Hf2IrAl3 (P63/mmc)

The starting structure is a calculated one from the Alexandria database (agm002195832).

Method
We optimised the atoms and lattice with plane-wave r2SCAN in VASP, keeping the symmetry. We then ran N12 (VASP) on the result. For comparison we relaxed it with PBEsol (GPAW) and the machine-learned potential PET-OMat-S.

Computing times, on virtual CPUs of a shared Intel Xeon server
Method | k-points | One run
r2SCAN (VASP) | 7×7×4 | not given
r2SCAN (GPAW) | 7×7×4 | 2 min on 8 CPUs
PBEsol (GPAW) | 7×7×4 | 2.5 min on 2 CPUs
N12 (VASP) | 7×7×4 | not given
PET-OMat-S | n/a | under 1 s on 1 CPU
One run is the wall time to compute the 12-atom cell from scratch, at fixed geometry with those k-points, plus any analysis of its bands, orbitals and charges, which differs between methods.

N12 is a nonseparable gradient functional of the Minnesota family, fitted to molecules and solids. The density of states is a broadened average over interpolated bands, and can be 20% or more from the value at the Fermi level itself.

Structure
The crystal is hexagonal (P63/mmc). Its primitive cell in fractional coordinates:
a, b, c = 5.22, 5.22, 8.407 Å; α, β, γ = 90°, 90°, 120°
Al 0.8319 0.6638 0.25
Al 0.1681 0.3362 0.75
Al 0.1681 0.8319 0.75
Al 0.8319 0.1681 0.25
Al 0.3362 0.1681 0.25
Al 0.6638 0.8319 0.75
Hf 0.3333 0.6667 0.0648
Hf 0.6667 0.3333 0.9352
Hf 0.6667 0.3333 0.5648
Hf 0.3333 0.6667 0.4352
Ir 0 0 0
Ir 0 0 0.5

Stability
At 0 K, PBEsol finds no imaginary vibration at the zone centre, though PET-OMat-S finds a vibration that is very soft or unstable.

Properties
Formation energy (eV/atom): r2SCAN gives −0.796, PBEsol gives −0.696, PET-OMat-S gives −0.727
Volume per atom (Å³): r2SCAN gives 16.53, PBEsol gives 16.45, PET-OMat-S gives 16.79
Bulk modulus (GPa): PBEsol gives 162, PET-OMat-S gives 147
Density of states within 0.4 eV of E_F (states/eV per atom): r2SCAN gives 0.74, PBEsol gives 0.82, N12 gives 0.84
Shear modulus (GPa): PBEsol gives 93, PET-OMat-S gives 88
Debye temperature from elasticity (K): PBEsol gives 386, PET-OMat-S gives 376
Highest phonon at Γ (cm⁻¹): PBEsol gives 497, PET-OMat-S gives 484

It has no band gap in r2SCAN, and the states at the Fermi level are mainly Hf d and Ir d.